Computed properties of La6IrO12 (R-3)

The starting structure is a calculated one from the Alexandria database (agm006089958).

How was it computed?
Structure relaxed by HSE06 in our DFT code. Also run on that structure: LDA+SOC (VASP). Relaxed separately: r2SCAN (our DFT code) and the machine-learned potential MACE-MPA-0+D3(BJ).

Computing times, on virtual CPUs of a shared AMD EPYC server
Method | k-points | One run
HSE06 (our DFT code) | 3×3×3 | 2.2 min on 4 CPUs
r2SCAN (our DFT code) | 4×4×4 | 2.6 min on 1 CPU
LDA+SOC (VASP) | 4×4×4 | not given
r2SCAN+D3(BJ)-ATM (our DFT code) | 4×4×4 | 82 s on 1 CPU
MGGAC (VASP) | 4×4×4 | not given
r2SCANh (our DFT code) | 3×3×3 | 1.7 min on 4 CPUs
MACE-MPA-0+D3(BJ) | n/a | under 1 s on 1 CPU
One run is the wall time to compute the 19-atom cell from scratch, at fixed geometry with those k-points, plus any analysis of its bands, orbitals and charges, which differs between methods. Semilocal runs correct the energies, forces and stresses of HSE06 (our DFT code) and r2SCANh (our DFT code) for a coarse k-mesh, and a single run's time leaves them out.

The HSE06 k-mesh is coarse, which can put its gap about 0.05 eV off. The spins were started parallel, and another order may lie lower.

Where are the atoms?
data_La6IrO12
_symmetry_space_group_name_H-M 'R-3'
_symmetry_Int_Tables_number 148
_cell_length_a 10.279
_cell_length_b 10.279
_cell_length_c 9.903
_cell_angle_alpha 90
_cell_angle_beta 90
_cell_angle_gamma 120
loop_
_atom_site_label
_atom_site_fract_x
_atom_site_fract_y
_atom_site_fract_z
O1 0.1052 0.6293 0.0719
O2 0.1758 0.0408 0.1055
La1 0.1253 0.4113 0.0183
Ir1 0 0 0

La has 7 O at 2.33 to 2.76 Å; Ir has 6 O at 1.94 Å.

What is known of its stability?
At 0 K, HSE06 finds no imaginary vibration at the zone centre.

What does the calculation predict?
Band gap (eV): HSE06 gives 2.28, r2SCAN gives 1.11, LDA+SOC gives 0.26
Formation energy (eV/atom): HSE06 gives −2.961, r2SCAN gives −3.134, MACE-MPA-0+D3(BJ) gives −3.133
Spin moment per atom (μB): HSE06 gives 0.16, r2SCAN gives 0.16, LDA+SOC gives 0.13
Volume per atom (Å³): HSE06 gives 15.90, r2SCAN gives 16.02, MACE-MPA-0+D3(BJ) gives 15.94
Bulk modulus (GPa): MACE-MPA-0+D3(BJ) gives 118
Shear modulus (GPa): MACE-MPA-0+D3(BJ) gives 47
Debye temperature from elasticity (K): MACE-MPA-0+D3(BJ) gives 350